Relaxed structures: Cu2GaAlTe4

In Cu2GaAlTe4, every Al atom was replaced by Sc or Fe. Each began in the structure of Cu2GaAlTe4, and the atoms and the lattice relaxed within its symmetry.

Cu2GaAlTe4 (I-4), relaxed in PBEsol (GPAW):
{"group": "I-4", "cell": {"a": 5.994, "c": 11.953}, "sites": [["Al", "2c", 0, 0.5, 0.25], ["Cu", "2a", 0, 0, 0], ["Cu", "2d", 0, 0.5, 0.75], ["Ga", "2b", 0, 0, 0.5], ["Te", "8g", 0.2363, 0.2497, 0.8747]]}

Cu2GaAlTe4 (I-4), relaxed in LDA (our DFT code):
{"group": "I-4", "cell": {"a": 5.929, "c": 11.832}, "sites": [["Al", "2c", 0, 0.5, 0.25], ["Cu", "2a", 0, 0, 0], ["Cu", "2d", 0, 0.5, 0.75], ["Ga", "2b", 0, 0, 0.5], ["Te", "8g", 0.2353, 0.2501, 0.8749]]}

Cu2GaScTe4 (I-4), relaxed in LDA (our DFT code):
{"group": "I-4", "cell": {"a": 5.981, "c": 12.17}, "sites": [["Cu", "2a", 0, 0, 0], ["Cu", "2d", 0, 0.5, 0.75], ["Ga", "2b", 0, 0, 0.5], ["Sc", "2c", 0, 0.5, 0.25], ["Te", "8g", 0.2274, 0.2604, 0.8794]]}

Cu2GaScTe4 (I-4), relaxed in r2SCAN (VASP):
{"group": "I-4", "cell": {"a": 6.111, "c": 12.391}, "sites": [["Cu", "2a", 0, 0, 0], ["Cu", "2d", 0, 0.5, 0.75], ["Ga", "2b", 0, 0, 0.5], ["Sc", "2c", 0, 0.5, 0.25], ["Te", "8g", 0.2311, 0.2616, 0.8797]]}

Cu2GaFeTe4 (I-4), spin-polarized, relaxed in LDA (our DFT code):
{"group": "I-4", "cell": {"a": 5.845, "c": 11.623}, "sites": [["Cu", "2a", 0, 0, 0], ["Cu", "2d", 0, 0.5, 0.75], ["Fe", "2c", 0, 0.5, 0.25], ["Ga", "2b", 0, 0, 0.5], ["Te", "8g", 0.2395, 0.7573, 0.1301]]}

Cu2GaFeTe4 (I-4), spin-polarized, relaxed in r2SCAN (VASP):
{"group": "I-4", "cell": {"a": 5.961, "c": 12.069}, "sites": [["Cu", "2a", 0, 0, 0], ["Cu", "2d", 0, 0.5, 0.75], ["Fe", "2c", 0, 0.5, 0.25], ["Ga", "2b", 0, 0, 0.5], ["Te", "8g", 0.2418, 0.246, 0.8732]]}

Cu2GaScTe4 (I-4), held on the lattice of Cu2GaAlTe4, relaxed in PBEsol (GPAW):
{"group": "I-4", "cell": {"a": 5.994, "c": 11.952}, "sites": [["Cu", "2a", 0, 0, 0], ["Cu", "2d", 0, 0.5, 0.75], ["Ga", "2b", 0, 0, 0.5], ["Sc", "2c", 0, 0.5, 0.25], ["Te", "8g", 0.2275, 0.2607, 0.8792]]}

Cu2GaScTe4 (I-4), held on the lattice of Cu2GaAlTe4, relaxed in LDA (our DFT code):
{"group": "I-4", "cell": {"a": 5.93, "c": 11.833}, "sites": [["Cu", "2a", 0, 0, 0], ["Cu", "2d", 0, 0.5, 0.75], ["Ga", "2b", 0, 0, 0.5], ["Sc", "2c", 0, 0.5, 0.25], ["Te", "8g", 0.2269, 0.2608, 0.8793]]}

Cu2GaScTe4 (I-4), held on the lattice of Cu2GaAlTe4, relaxed in r2SCAN (VASP):
{"group": "I-4", "cell": {"a": 6.039, "c": 12.012}, "sites": [["Cu", "2a", 0, 0, 0], ["Cu", "2d", 0, 0.5, 0.75], ["Ga", "2b", 0, 0, 0.5], ["Sc", "2c", 0, 0.5, 0.25], ["Te", "8g", 0.2296, 0.2621, 0.8797]]}
